K4MgMn3F12 (Im-3m)

The starting structure is that of K4MgCu3F12 (Im-3m), with Cu replaced by Mn.

Method
VASP relaxed the atoms and the lattice in PBE+U, with PBE PAW potentials (F, Mg, K_sv, Mn_pv), a 520 eV cutoff, Gaussian smearing of 0.05 eV, U = 3.9 eV on Mn d and 4×4×4 k-points along the computed cell's own vectors. r2SCAN was run once at that geometry, with no U, from the same starting spins. The spins are collinear and spin–orbit coupling is left out, so no moment has an orbital part. An atom's moment is the part within a sphere round it, so the atoms' moments needn't add up to the cell's. In a test, such moments on V to Ni lay typically 0.2 to 0.4 μB from measured ordered moments. In a test, a search of spin orders like the one below ended with antiparallel spins for three in four known antiferromagnets, and with parallel ones for seven in eight ferromagnets.

Computing times, on virtual CPUs of a shared Intel Xeon server
Method | k-points | Work | Runs | Total CPU time
PBE+U (VASP) | 4×4×4 | 1 cell of 20 atoms, relaxed | 5 | 69 min
r2SCAN (VASP) | 4×4×4 | 1 cell of 20 atoms, fixed geometry | 1 | 46 min
A total includes any relaxation, mostly from another method's geometry, and further runs for band edges, spin states, other properties or references, whose cells and meshes can differ.

The PBE+U formation energy is against the pure elements, each relaxed by the same method but with no U on Mn. It includes the fitted corrections of Wang et al. (2021) that the Materials Project uses: −0.462 eV for each F and −1.668 eV for each Mn. In a test on known compounds, such values lay typically 0.05 eV per atom from measured enthalpies, and over 0.18 in one case of ten. It doesn't show whether the crystal is stable against other compounds.

Structure
The crystal is cubic (Im-3m). Its 20-atom cell in fractional coordinates:
a, b, c = 7.289, 7.289, 7.289 Å; α, β, γ = 109.47°, 109.47°, 109.47°
F 0.25 0.5 0.75
F 0.2415 0.2415 0
F 0 0.7585 0.7585
F 0 0.2415 0.2415
F 0.2415 0 0.2415
F 0.7585 0.7585 0
F 0.7585 0 0.7585
F 0.75 0.5 0.25
F 0.5 0.75 0.25
F 0.5 0.25 0.75
F 0.75 0.25 0.5
F 0.25 0.75 0.5
Mg 0 0 0
K 0.5 0.5 0.5
K 0 0.5 0
K 0.5 0 0
K 0 0 0.5
Mn 0.5 0.5 0
Mn 0 0.5 0.5
Mn 0.5 0 0.5

Spin moments in μB, in the same order of atoms:
PBE+U: 0.04 0.02 0.02 0.02 −0.02 0.02 −0.02 0.04 0.00 0.00 0.00 0.00 0.00 0.00 0.00 0.00 0.00 4.67 4.67 −4.66
r2SCAN: 0.06 0.03 0.03 0.03 −0.03 0.03 −0.03 0.06 0.00 0.00 0.00 0.00 0.00 0.00 0.00 0.00 0.00 4.61 4.61 −4.59

Results
Net spin moment of the 20-atom cell: PBE+U gives 5.00 μB, r2SCAN gives 5.00 μB
Formation energy: PBE+U gives −3.165 eV/atom
Volume: PBE+U gives 14.91 Å³ per atom

In PBE+U the state given has antiparallel spins that don't cancel, and a gap at the computed k-points. Its spins started with sizes of 5 μB on Mn. The crystal was first relaxed from a start with parallel spins, and one other pattern of signs was then tried at that geometry. That lay 11 meV per atom of Mn below the first state, so it was relaxed in its turn and is the one given. The first had parallel spins, with a net moment of 15.00 μB for this cell. An order that wasn't tried may lie lower. The relaxation kept the symmetry of the atoms and their starting spins. Any distortions of under 0.02 Å were then averaged out.